Crystal record: TiVZn6 (P-6m2)

The starting structure is a calculated one from the Alexandria database (agm003771453).

The geometry is from PBEsol (our DFT code, 420 eV cutoff) under symmetry constraints. Single-point runs followed with the hybrid HSE06 (our DFT code) and r2SCAN (GPAW). Values from the machine-learned potential SevenNet-0 follow a separate relaxation.

Computing times, on virtual CPUs of a shared AMD EPYC server
Method | k-points | One run
PBEsol (our DFT code) | 7×7×8 | 35 s on 1 CPU
r2SCAN (GPAW) | 7×7×8 | not given
v2-sregTM (VASP) | 7×7×8 | not given
HSE06 (our DFT code) | 6×6×7 | 60 s on 4 CPUs
SevenNet-0 | n/a | under 1 s on 1 CPU
PBEsol+DMFT (w2dynamics) | 12×10×10 | not given
One run is the wall time to compute the 8-atom cell from scratch, at fixed geometry with those k-points, plus any analysis of its bands, orbitals and charges, which differs between methods. DMFT's k-points and times are for primitive cells, which can have fewer atoms, and one run covers its bands and all the iterations of its loop.

Bulk TiVZn6 was computed without spin, since parallel spins gain little or nothing in it. At its relaxed geometry under PBEsol, an antiparallel start keeps its moments and ends about 10 meV per magnetic atom lower, which may be the k-mesh's error, so whether it is magnetic is left open. HSE06 tends to make a metal's bands too wide and its moments too large, so a GGA is often nearer to measurement. The density of states is a broadened average over interpolated bands, and can be 20% or more from the value at the Fermi level itself.

The crystal is hexagonal (P-6m2). Its primitive cell in POSCAR format:
TiVZn6
1.0
5.4714 0 0
-2.7357 4.7384 0
0 0 4.2392
Ti V Zn
1 1 6
Direct
0 0 0
0.3333 0.6667 0.5
0.4998 0.5002 0
0.0004 0.5002 0
0.4998 0.9996 0
0.8309 0.1691 0.5
0.3383 0.1691 0.5
0.8309 0.6617 0.5

Property | Method and value
Formation energy (eV/atom) | PBEsol gives −0.092, SevenNet-0 gives −0.110
Volume per atom (Å³) | PBEsol gives 13.74, SevenNet-0 gives 14.60
Bulk modulus (GPa) | PBEsol gives 125, SevenNet-0 gives 93
Density of states at E_F (states/eV per atom) | PBEsol gives 0.58, HSE06 gives 0.36, r2SCAN gives 0.50
Shear modulus (GPa) | PBEsol gives 59, SevenNet-0 gives 17
Debye temperature from elasticity (K) | PBEsol gives 391, SevenNet-0 gives 216
Highest phonon at Γ (cm⁻¹) | PBEsol gives 295, SevenNet-0 gives 209

It has no band gap in PBEsol, and the states at the Fermi level are mainly V d and Ti d. It has none in HSE06 either. Dynamical mean-field theory (PBEsol+DMFT in w2dynamics; U = 3.7 eV and J = 0.57 eV on Ti d; U = 4.9 eV and J = 0.64 eV on V d) describes the paramagnet at 600 K. Such results depend on U and J. The paramagnet is a metal whose quasiparticles are damped, so its mass enhancement is rough. It has a mass enhancement of 2.1 and unscreened d moments of up to 1.5 μB.

At 0 K, PBEsol finds no imaginary vibration at the zone centre.